Relaxed structures: Mg2Al2Se5

Shear strain was applied to Mg2Al2Se5 between [1-100] and [0001]. The strain is the decrease of the right angle between them, in hundredths of a radian. Only the atoms relaxed in the strained cells.

Mg2Al2Se5 (P-3m1), +1.5% shear strain between [1-100] and [0001], relaxed in HSE06+D3 (VASP):
{"group": "C2/m", "cell": {"a": 6.687, "b": 3.86, "c": 16.127, "beta": 90.86}, "sites": [["Al", "4i", 0.1582, 0.5, 0.6735], ["Mg", "4i", 0.1696, 0.5, 0.0979], ["Se", "2a", 0, 0, 0], ["Se", "4i", 0.161, 0.5, 0.8149], ["Se", "4i", 0.1774, 0.5, 0.3917]]}

Mg2Al2Se5 (P-3m1), +1.5% shear strain between [1-100] and [0001], relaxed in rev-vdW-DF2 (VASP):
{"group": "C2/m", "cell": {"a": 6.741, "b": 3.892, "c": 16.049, "beta": 90.86}, "sites": [["Al", "4i", 0.1615, 0.5, 0.6689], ["Mg", "4i", 0.1693, 0.5, 0.0993], ["Se", "2a", 0, 0, 0], ["Se", "4i", 0.1616, 0.5, 0.8127], ["Se", "4i", 0.1742, 0.5, 0.3982]]}

Mg2Al2Se5 (P-3m1), +1.5% shear strain between [1-100] and [0001], relaxed in r2SCAN+D3(BJ) (VASP):
{"group": "C2/m", "cell": {"a": 6.685, "b": 3.859, "c": 15.998, "beta": 90.86}, "sites": [["Al", "4i", 0.1603, 0.5, 0.6703], ["Mg", "4i", 0.1693, 0.5, 0.0988], ["Se", "2a", 0, 0, 0], ["Se", "4i", 0.1615, 0.5, 0.8128], ["Se", "4i", 0.1753, 0.5, 0.3955]]}

Mg2Al2Se5 (P-3m1), +3% shear strain between [1-100] and [0001], relaxed in HSE06+D3 (VASP):
{"group": "C2/m", "cell": {"a": 6.687, "b": 3.86, "c": 16.128, "beta": 91.72}, "sites": [["Al", "4i", 0.1475, 0.5, 0.6735], ["Mg", "4i", 0.173, 0.5, 0.0979], ["Se", "2a", 0, 0, 0], ["Se", "4i", 0.1546, 0.5, 0.815], ["Se", "4i", 0.1904, 0.5, 0.3917]]}

Mg2Al2Se5 (P-3m1), +3% shear strain between [1-100] and [0001], relaxed in rev-vdW-DF2 (VASP):
{"group": "C2/m", "cell": {"a": 6.742, "b": 3.892, "c": 16.05, "beta": 91.72}, "sites": [["Al", "4i", 0.1527, 0.5, 0.6691], ["Mg", "4i", 0.1724, 0.5, 0.0993], ["Se", "2a", 0, 0, 0], ["Se", "4i", 0.1557, 0.5, 0.8128], ["Se", "4i", 0.1852, 0.5, 0.3981]]}

Mg2Al2Se5 (P-3m1), +3% shear strain between [1-100] and [0001], relaxed in r2SCAN+D3(BJ) (VASP):
{"group": "C2/m", "cell": {"a": 6.685, "b": 3.859, "c": 15.999, "beta": 91.72}, "sites": [["Al", "4i", 0.1514, 0.5, 0.6704], ["Mg", "4i", 0.1724, 0.5, 0.0987], ["Se", "2a", 0, 0, 0], ["Se", "4i", 0.1556, 0.5, 0.813], ["Se", "4i", 0.1864, 0.5, 0.3952]]}

Mg2Al2Se5 (P-3m1), +4.5% shear strain between [1-100] and [0001], relaxed in HSE06+D3 (VASP):
{"group": "C2/m", "cell": {"a": 6.688, "b": 3.86, "c": 16.131, "beta": 92.58}, "sites": [["Al", "4i", 0.1357, 0.5, 0.6735], ["Mg", "4i", 0.1766, 0.5, 0.0979], ["Se", "2a", 0, 0, 0], ["Se", "4i", 0.1478, 0.5, 0.815], ["Se", "4i", 0.2046, 0.5, 0.3917]]}

Mg2Al2Se5 (P-3m1), +4.5% shear strain between [1-100] and [0001], relaxed in rev-vdW-DF2 (VASP):
{"group": "C2/m", "cell": {"a": 6.743, "b": 3.892, "c": 16.053, "beta": 92.58}, "sites": [["Al", "4i", 0.1408, 0.5, 0.6692], ["Mg", "4i", 0.1761, 0.5, 0.0992], ["Se", "2a", 0, 0, 0], ["Se", "4i", 0.1488, 0.5, 0.813], ["Se", "4i", 0.1996, 0.5, 0.3979]]}

Mg2Al2Se5 (P-3m1), +4.5% shear strain between [1-100] and [0001], relaxed in r2SCAN+D3(BJ) (VASP):
{"group": "C2/m", "cell": {"a": 6.686, "b": 3.859, "c": 16.002, "beta": 92.58}, "sites": [["Al", "4i", 0.1403, 0.5, 0.6705], ["Mg", "4i", 0.1759, 0.5, 0.0987], ["Se", "2a", 0, 0, 0], ["Se", "4i", 0.1489, 0.5, 0.8131], ["Se", "4i", 0.1999, 0.5, 0.3951]]}
